Relaxed structures: SrAuCuSi2

A uniaxial stress strained SrAuCuSi2 along [001]. Positive strain is tensile. The atoms and the rest of the lattice relaxed, so that the only stress is the imposed one.

SrAuCuSi2 (I-4m2), relaxed in optB88-vdW (VASP):
{"group": "I-4m2", "cell": {"a": 4.324, "c": 10.147}, "sites": [["Au", "2d", 0, 0.5, 0.75], ["Cu", "2c", 0, 0.5, 0.25], ["Si", "4e", 0, 0, 0.3817], ["Sr", "2a", 0, 0, 0]]}

SrAuCuSi2 (I-4m2), relaxed in MS0 (VASP):
{"group": "I-4m2", "cell": {"a": 4.27, "c": 10.049}, "sites": [["Au", "2d", 0, 0.5, 0.75], ["Cu", "2c", 0, 0.5, 0.25], ["Si", "4e", 0, 0, 0.3803], ["Sr", "2a", 0, 0, 0]]}

SrAuCuSi2 (I-4m2), -1.6% uniaxial strain along [001], relaxed in r2SCAN (our DFT code):
{"group": "I-4m2", "cell": {"a": 4.307, "c": 9.957}, "sites": [["Au", "2d", 0, 0.5, 0.75], ["Cu", "2c", 0, 0.5, 0.25], ["Si", "4e", 0, 0, 0.3802], ["Sr", "2a", 0, 0, 0]]}

SrAuCuSi2 (I-4m2), -1.6% uniaxial strain along [001], relaxed in PBEsol (our DFT code):
{"group": "I-4m2", "cell": {"a": 4.267, "c": 9.907}, "sites": [["Au", "2d", 0, 0.5, 0.75], ["Cu", "2c", 0, 0.5, 0.25], ["Si", "4e", 0, 0, 0.3799], ["Sr", "2a", 0, 0, 0]]}

SrAuCuSi2 (I-4m2), -1.6% uniaxial strain along [001], relaxed in optB88-vdW (VASP):
{"group": "I-4m2", "cell": {"a": 4.349, "c": 9.984}, "sites": [["Au", "2d", 0, 0.5, 0.75], ["Cu", "2c", 0, 0.5, 0.25], ["Si", "4e", 0, 0, 0.3807], ["Sr", "2a", 0, 0, 0]]}

SrAuCuSi2 (I-4m2), -1.6% uniaxial strain along [001], relaxed in MS0 (VASP):
{"group": "I-4m2", "cell": {"a": 4.294, "c": 9.888}, "sites": [["Au", "2d", 0, 0.5, 0.75], ["Cu", "2c", 0, 0.5, 0.25], ["Si", "4e", 0, 0, 0.3794], ["Sr", "2a", 0, 0, 0]]}

SrAuCuSi2 (I-4m2), -1.6% uniaxial strain along [001], relaxed in HSE06 (our DFT code):
{"group": "I-4m2", "cell": {"a": 4.319, "c": 9.963}, "sites": [["Au", "2d", 0, 0.5, 0.75], ["Cu", "2c", 0, 0.5, 0.25], ["Si", "4e", 0, 0, 0.3814], ["Sr", "2a", 0, 0, 0]]}

SrAuCuSi2 (I-4m2), -0.8% uniaxial strain along [001], relaxed in r2SCAN (our DFT code):
{"group": "I-4m2", "cell": {"a": 4.295, "c": 10.038}, "sites": [["Au", "2d", 0, 0.5, 0.75], ["Cu", "2c", 0, 0.5, 0.25], ["Si", "4e", 0, 0, 0.3807], ["Sr", "2a", 0, 0, 0]]}

SrAuCuSi2 (I-4m2), -0.8% uniaxial strain along [001], relaxed in PBEsol (our DFT code):
{"group": "I-4m2", "cell": {"a": 4.255, "c": 9.987}, "sites": [["Au", "2d", 0, 0.5, 0.75], ["Cu", "2c", 0, 0.5, 0.25], ["Si", "4e", 0, 0, 0.3804], ["Sr", "2a", 0, 0, 0]]}

SrAuCuSi2 (I-4m2), -0.8% uniaxial strain along [001], relaxed in optB88-vdW (VASP):
{"group": "I-4m2", "cell": {"a": 4.337, "c": 10.065}, "sites": [["Au", "2d", 0, 0.5, 0.75], ["Cu", "2c", 0, 0.5, 0.25], ["Si", "4e", 0, 0, 0.3812], ["Sr", "2a", 0, 0, 0]]}

SrAuCuSi2 (I-4m2), -0.8% uniaxial strain along [001], relaxed in MS0 (VASP):
{"group": "I-4m2", "cell": {"a": 4.281, "c": 9.969}, "sites": [["Au", "2d", 0, 0.5, 0.75], ["Cu", "2c", 0, 0.5, 0.25], ["Si", "4e", 0, 0, 0.3799], ["Sr", "2a", 0, 0, 0]]}

SrAuCuSi2 (I-4m2), -0.8% uniaxial strain along [001], relaxed in HSE06 (our DFT code):
{"group": "I-4m2", "cell": {"a": 4.307, "c": 10.044}, "sites": [["Au", "2d", 0, 0.5, 0.75], ["Cu", "2c", 0, 0.5, 0.25], ["Si", "4e", 0, 0, 0.3819], ["Sr", "2a", 0, 0, 0]]}

SrAuCuSi2 (I-4m2), +0.8% uniaxial strain along [001], relaxed in r2SCAN (our DFT code):
{"group": "I-4m2", "cell": {"a": 4.272, "c": 10.2}, "sites": [["Au", "2d", 0, 0.5, 0.75], ["Cu", "2c", 0, 0.5, 0.25], ["Si", "4e", 0, 0, 0.3815], ["Sr", "2a", 0, 0, 0]]}

SrAuCuSi2 (I-4m2), +0.8% uniaxial strain along [001], relaxed in PBEsol (our DFT code):
{"group": "I-4m2", "cell": {"a": 4.23, "c": 10.148}, "sites": [["Au", "2d", 0, 0.5, 0.75], ["Cu", "2c", 0, 0.5, 0.25], ["Si", "4e", 0, 0, 0.3813], ["Sr", "2a", 0, 0, 0]]}

SrAuCuSi2 (I-4m2), +0.8% uniaxial strain along [001], relaxed in optB88-vdW (VASP):
{"group": "I-4m2", "cell": {"a": 4.312, "c": 10.228}, "sites": [["Au", "2d", 0, 0.5, 0.75], ["Cu", "2c", 0, 0.5, 0.25], ["Si", "4e", 0, 0, 0.3821], ["Sr", "2a", 0, 0, 0]]}

SrAuCuSi2 (I-4m2), +0.8% uniaxial strain along [001], relaxed in MS0 (VASP):
{"group": "I-4m2", "cell": {"a": 4.259, "c": 10.129}, "sites": [["Au", "2d", 0, 0.5, 0.75], ["Cu", "2c", 0, 0.5, 0.25], ["Si", "4e", 0, 0, 0.3806], ["Sr", "2a", 0, 0, 0]]}

SrAuCuSi2 (I-4m2), +0.8% uniaxial strain along [001], relaxed in HSE06 (our DFT code):
{"group": "I-4m2", "cell": {"a": 4.284, "c": 10.206}, "sites": [["Au", "2d", 0, 0.5, 0.75], ["Cu", "2c", 0, 0.5, 0.25], ["Si", "4e", 0, 0, 0.3829], ["Sr", "2a", 0, 0, 0]]}

SrAuCuSi2 (I-4m2), +1.6% uniaxial strain along [001], relaxed in r2SCAN (our DFT code):
{"group": "I-4m2", "cell": {"a": 4.261, "c": 10.28}, "sites": [["Au", "2d", 0, 0.5, 0.75], ["Cu", "2c", 0, 0.5, 0.25], ["Si", "4e", 0, 0, 0.3819], ["Sr", "2a", 0, 0, 0]]}

SrAuCuSi2 (I-4m2), +1.6% uniaxial strain along [001], relaxed in PBEsol (our DFT code):
{"group": "I-4m2", "cell": {"a": 4.219, "c": 10.229}, "sites": [["Au", "2d", 0, 0.5, 0.75], ["Cu", "2c", 0, 0.5, 0.25], ["Si", "4e", 0, 0, 0.3817], ["Sr", "2a", 0, 0, 0]]}

SrAuCuSi2 (I-4m2), +1.6% uniaxial strain along [001], relaxed in optB88-vdW (VASP):
{"group": "I-4m2", "cell": {"a": 4.301, "c": 10.309}, "sites": [["Au", "2d", 0, 0.5, 0.75], ["Cu", "2c", 0, 0.5, 0.25], ["Si", "4e", 0, 0, 0.3825], ["Sr", "2a", 0, 0, 0]]}

SrAuCuSi2 (I-4m2), +1.6% uniaxial strain along [001], relaxed in MS0 (VASP):
{"group": "I-4m2", "cell": {"a": 4.248, "c": 10.21}, "sites": [["Au", "2d", 0, 0.5, 0.75], ["Cu", "2c", 0, 0.5, 0.25], ["Si", "4e", 0, 0, 0.3809], ["Sr", "2a", 0, 0, 0]]}

SrAuCuSi2 (I-4m2), +1.6% uniaxial strain along [001], relaxed in HSE06 (our DFT code):
{"group": "I-4m2", "cell": {"a": 4.272, "c": 10.287}, "sites": [["Au", "2d", 0, 0.5, 0.75], ["Cu", "2c", 0, 0.5, 0.25], ["Si", "4e", 0, 0, 0.3834], ["Sr", "2a", 0, 0, 0]]}

SrAuCuSi2 (I-4m2), +1.6% uniaxial strain along [001], other dimensions held, relaxed in r2SCAN (our DFT code):
{"group": "I-4m2", "cell": {"a": 4.283, "c": 10.28}, "sites": [["Au", "2d", 0, 0.5, 0.75], ["Cu", "2c", 0, 0.5, 0.25], ["Si", "4e", 0, 0, 0.3815], ["Sr", "2a", 0, 0, 0]]}

SrAuCuSi2 (I-4m2), +1.6% uniaxial strain along [001], other dimensions held, relaxed in PBEsol (our DFT code):
{"group": "I-4m2", "cell": {"a": 4.242, "c": 10.229}, "sites": [["Au", "2d", 0, 0.5, 0.75], ["Cu", "2c", 0, 0.5, 0.25], ["Si", "4e", 0, 0, 0.3813], ["Sr", "2a", 0, 0, 0]]}

SrAuCuSi2 (I-4m2), +1.6% uniaxial strain along [001], other dimensions held, relaxed in optB88-vdW (VASP):
{"group": "I-4m2", "cell": {"a": 4.324, "c": 10.309}, "sites": [["Au", "2d", 0, 0.5, 0.75], ["Cu", "2c", 0, 0.5, 0.25], ["Si", "4e", 0, 0, 0.3821], ["Sr", "2a", 0, 0, 0]]}

SrAuCuSi2 (I-4m2), +1.6% uniaxial strain along [001], other dimensions held, relaxed in MS0 (VASP):
{"group": "I-4m2", "cell": {"a": 4.27, "c": 10.21}, "sites": [["Au", "2d", 0, 0.5, 0.75], ["Cu", "2c", 0, 0.5, 0.25], ["Si", "4e", 0, 0, 0.3806], ["Sr", "2a", 0, 0, 0]]}

SrAuCuSi2 (I-4m2), +1.6% uniaxial strain along [001], other dimensions held, relaxed in HSE06 (our DFT code):
{"group": "I-4m2", "cell": {"a": 4.295, "c": 10.287}, "sites": [["Au", "2d", 0, 0.5, 0.75], ["Cu", "2c", 0, 0.5, 0.25], ["Si", "4e", 0, 0, 0.383], ["Sr", "2a", 0, 0, 0]]}
